Crystal record: Pr7Fe4InGe12 (P4/m)

The starting structure is that of Ho7Co4InGe12 (P4/m), with Ho replaced by Pr, and Co replaced by Fe.

VASP relaxed the atoms and the lattice in PBE, with PBE PAW potentials (Fe_pv, Ge_d, In_d, Pr_3), a 520 eV cutoff, Gaussian smearing of 0.1 eV and 3×3×6 k-points along the computed cell's own vectors. The spins are collinear and spin–orbit coupling is left out, so no moment has an orbital part. An atom's moment is the part within a sphere round it, so the atoms' moments needn't add up to the cell's. In a test, such moments on V to Ni lay typically 0.2 to 0.4 μB from measured ordered moments. In a test, a search of spin orders like the one below ended with antiparallel spins for three in four known antiferromagnets, and with parallel ones for seven in eight ferromagnets.

Computing times, on virtual CPUs of a shared server
Method | k-points | Work | Runs | Total CPU time
PBE (VASP) | 3×3×6 | 1 cell of 24 atoms, relaxed | 4 | 27 h
A total includes any relaxation, mostly from another method's geometry, and further runs for band edges, spin states, other properties or references, whose cells and meshes can differ.

The 4f electrons of Pr are frozen in the core, as in Pr³⁺, so no computed moment includes theirs. By Hund's rules the free ion has 3.2 μB, from spin and orbit together, and a crystal's field can lower that. The PBE formation energy is against the pure elements, each relaxed by the same method, and has no fitted corrections. In a test on known compounds, such values lay typically 0.05 eV per atom from measured enthalpies, and over 0.18 in one case of ten. It doesn't show whether the crystal is stable against other compounds.

Property | Method and value
Net spin moment of the 24-atom cell, without the 4f electrons of Pr | PBE gives 5.88 μB
Formation energy | PBE gives −0.578 eV/atom
Volume | PBE gives 20.87 Å³ per atom

In PBE the state given has parallel spins, and no gap or one of under 0.1 eV. Its spins started with sizes of 3 μB on Fe. The crystal was first relaxed from a start with parallel spins, and two other patterns of signs were then tried at that geometry. The first state is the one given. The nearest other had antiparallel spins that cancel, and lay 46 meV per atom of Fe above it. An order that wasn't tried may lie lower. The relaxation kept the symmetry of the atoms and their starting spins. Any distortions of under 0.02 Å were then averaged out.

The crystal is tetragonal, P4/m (No. 83), with a = 10.704 Å, c = 4.372 Å. These and the sites are of the conventional cell, and the computed one has 24 atoms.

Element | Site | Position | Spin moment in PBE, without the 4f electrons of Pr (μB)
Fe | 4j | 0.1151, 0.2747, 0 | 1.52
Ge | 4j | 0.2098, 0.4822, 0 | −0.01
Ge | 4k | 0.0688, 0.1980, 1/2 | −0.03
Ge | 4j | 0.2865, 0.1127, 0 | −0.02
In | 1c | 1/2, 1/2, 0 | −0.01
Pr | 4k | 0.3289, 0.3223, 1/2 | 0.00
Pr | 1a | 0, 0, 0 | −0.05
Pr | 2f | 0, 1/2, 1/2 | −0.01